Relaxed structures: Sb2Se2Te

A second layer was laid on a sheet of Sb2Se2Te, in different stackings. The atoms and the in-plane lattice relaxed, and the threefold axis kept the layers from sliding.

A sheet of Sb2Se2Te, two layers, turned 180°, Se over Se, relaxed in PBE+D3(BJ) (VASP):
10
Lattice="4.0838 0 0 -2.0419 3.5367 0 0 0 29.9669" pbc="T T F"
Se 0 2.358 6.597
Sb 0 0 8.116
Se 2.042 1.179 9.954
Sb 0 2.358 11.78
Te 0 0 13.58
Se 2.042 1.179 16.383
Sb 0 0 17.915
Se 0 2.358 19.746
Sb 2.042 1.179 21.572
Te 0 0 23.37
